Crystal record: Pd4Ni4Pt (I4/mmm)

Pd4Ni4Pt was modelled from Pd4Ni5 (I4/mmm) by replacing 20% of the Ni by Pt in an ordered pattern.

We optimised the atoms and lattice with plane-wave PBEsol, keeping the symmetry. For comparison we relaxed it with the hybrid HSE06, the machine-learned potential PET-OMat-S and r2SCAN.

Computing times, on virtual CPUs of a shared Intel Xeon server
Method | k-points | One run
PBEsol | 9×9×9 | 1.8 min on 2 CPUs
r2SCAN | 9×9×9 | 1.9 min on 1 CPU
HSE06 | 9×9×9 | 1.9 min on 16 CPUs
HISS | 9×9×9 | 3.9 min on 16 CPUs
PET-OMat-S | n/a | under 1 s on 1 CPU
PBEsol+DMFT (w2dynamics) | 10×10×10 | not given
One run is the wall time to compute the 9-atom cell from scratch, at fixed geometry with those k-points, plus any analysis of its bands, orbitals and charges, which differs between methods. DMFT's k-points and times are for primitive cells, which can have fewer atoms, and one run covers its bands and all the iterations of its loop.

HSE06 tends to make a metal's bands too wide and its moments too large, so a GGA is often nearer to measurement. The density of states is a broadened average over interpolated bands, and can be 20% or more from the value at the Fermi level itself. The spins were started parallel, and another order may lie lower.

Property | Method and value
Formation energy (eV/atom) | PBEsol gives 0.018, HSE06 gives −0.204, PET-OMat-S gives −0.003
Spin moment per atom (μB) | PBEsol gives 0.51, HSE06 gives 0.61, r2SCAN gives 0.59
Volume per atom (Å³) | PBEsol gives 12.93, HSE06 gives 13.71, PET-OMat-S gives 13.49, r2SCAN gives 13.23
Bulk modulus (GPa) | PBEsol gives 217, PET-OMat-S gives 182, r2SCAN gives 194
Density of states within 0.4 eV of E_F (states/eV per atom) | PBEsol gives 1.47, HSE06 gives 0.45, r2SCAN gives 1.08
Shear modulus (GPa) | PBEsol gives 80, PET-OMat-S gives 63, r2SCAN gives 45
Debye temperature from elasticity (K) | PBEsol gives 365, PET-OMat-S gives 326, r2SCAN gives 276

It has no band gap in PBEsol, and the states at the Fermi level are mainly Ni d and Pd d. It has none in HSE06 or HISS either. Dynamical mean-field theory (PBEsol+DMFT in w2dynamics; U = 8.5 eV and J = 0.93 eV on Ni d; U = 5.1 eV and J = 0.7 eV on Pd d) describes the paramagnet at 600 K. Such results depend on U and J. The paramagnet is a Fermi liquid. It has a mass enhancement of 2.1 and no large unscreened d moment.

At 0 K, PBEsol finds no imaginary vibration at the zone centre.

The crystal is tetragonal (I4/mmm). Its primitive cell in extended XYZ format, in Å:
9
Lattice="-3.9922 3.9922 1.8251 3.9922 -3.9922 1.8251 3.9922 3.9922 -1.8251" pbc="T T T"
Pt 0 0 0
Ni 2.667 2.667 0
Ni 1.325 1.325 1.825
Ni 1.325 -1.325 1.825
Ni -1.325 1.325 1.825
Pd 2.608 0 0
Pd 5.377 0 0
Pd 0 2.608 0
Pd 0 5.377 0